Magnetic moments of Sn5HfCr4O15 (Cm)

The starting structure is that of Pb5HfTi4O15 (Cm), with Ti replaced by Cr, and Pb replaced by Sn.

VASP relaxed the atoms and the lattice in PBE+U, with PBE PAW potentials (O, Cr_pv, Sn_d, Hf_pv), a 520 eV cutoff, Gaussian smearing of 0.05 eV, U = 3.7 eV on Cr d and 5×5×2 k-points along the computed cell's own vectors. r2SCAN was run once at that geometry, with no U, from the same starting spins. Its potential for Cr has the 3p shell in the core. The spins are collinear and spin–orbit coupling is left out, so no moment has an orbital part. An atom's moment is the part within a sphere round it, so the atoms' moments needn't add up to the cell's. In a test, such moments on V to Ni lay typically 0.2 to 0.4 μB from measured ordered moments. In a test, a search of spin orders like the one below ended with antiparallel spins for three in four known antiferromagnets, and with parallel ones for seven in eight ferromagnets.

Computing times, on virtual CPUs of a shared Intel Xeon server
Method | k-points | Work | Runs | Total CPU time
PBE+U (VASP) | 5×5×2 | 1 cell of 25 atoms, relaxed | 8 | 7.6 h
r2SCAN (VASP) | 5×5×2 | 1 cell of 25 atoms, fixed geometry | 1 | 2.2 h
A total includes any relaxation, mostly from another method's geometry, and further runs for band edges, spin states, other properties or references, whose cells and meshes can differ.

A machine-learned potential finds that the relaxed structure, once disturbed, distorts and gains about 28 meV per atom or more. The atoms moved far, or the cell changed much in shape, as it relaxed. So its bonds may not be those of the starting structure. In a metal, r2SCAN tends to overstate moments. The PBE+U formation energy is against the pure elements, each relaxed by the same method but with no U on Cr. It includes the fitted corrections of Wang et al. (2021) that the Materials Project uses: −0.687 eV for each O and −1.999 eV for each Cr. In a test on known compounds, such values lay typically 0.05 eV per atom from measured enthalpies, and over 0.18 in one case of ten. It doesn't show whether the crystal is stable against other compounds.

The crystal is monoclinic (Cm). Its 25-atom cell in JSON:
{"lattice_angstrom": [[5.0708, -2.795, -0.1235], [5.0708, 2.795, -0.1235], [-2.1933, 0.0, 11.592]], "species": ["O", "O", "O", "O", "O", "O", "O", "O", "O", "O", "O", "O", "O", "O", "O", "Cr", "Cr", "Cr", "Cr", "Sn", "Sn", "Sn", "Sn", "Sn", "Hf"], "fractional": [[0.8717, 0.3486, 0.1693], [0.2565, 0.7627, 0.3908], [0.6101, 0.0963, 0.5601], [0.0449, 0.5437, 0.7731], [0.4779, 0.98, 0.9727], [0.3486, 0.8717, 0.1693], [0.7627, 0.2565, 0.3908], [0.0963, 0.6101, 0.5601], [0.5437, 0.0449, 0.7731], [0.98, 0.4779, 0.9727], [0.2785, 0.2785, 0.3611], [0.6076, 0.6076, 0.6365], [0.0481, 0.0481, 0.7488], [0.5083, 0.5083, 0.9265], [0.8826, 0.8826, 0.2048], [0.3142, 0.3142, 0.8934], [0.8608, 0.8608, 0.6785], [0.4507, 0.4507, 0.5002], [0.083, 0.083, 0.2895], [0.0439, 0.0439, 0.0076], [0.6465, 0.6465, 0.8189], [0.1832, 0.1832, 0.6308], [0.836, 0.836, 0.4056], [0.4144, 0.4144, 0.2422], [0.7058, 0.7058, 0.1014]]}

Spin moments in μB, in the same order of atoms:
PBE+U: −0.04 −0.08 −0.16 −0.05 −0.02 −0.04 −0.08 −0.16 −0.05 −0.02 −0.12 −0.04 −0.16 −0.02 −0.09 2.91 2.85 2.90 2.89 −0.01 0.05 −0.20 −0.22 −0.06 0.01
r2SCAN: −0.03 −0.06 −0.15 −0.03 0.00 −0.03 −0.06 −0.15 −0.03 0.00 −0.10 −0.02 −0.14 0.00 −0.10 2.82 2.72 2.80 2.79 −0.01 0.06 −0.19 −0.22 −0.05 0.02

Property | Method and value
Net spin moment of the 25-atom cell | PBE+U gives 10.13 μB, r2SCAN gives 10.00 μB
Formation energy | PBE+U gives −2.052 eV/atom
Volume | PBE+U gives 13.08 Å³ per atom

In PBE+U the state given has parallel spins, and no gap or one of under 0.1 eV. Its spins started with sizes of 4 μB on Cr. The crystal was first relaxed from a start with parallel spins, and two other patterns of signs were then tried at that geometry. The first state is the one given. The nearest other had antiparallel spins that don't cancel, with a net moment of 4.86 μB for this cell, and lay 18 meV per atom of Cr above it. An order that wasn't tried may lie lower. The relaxation kept the symmetry of the atoms and their starting spins. Any distortions of under 0.02 Å were then averaged out.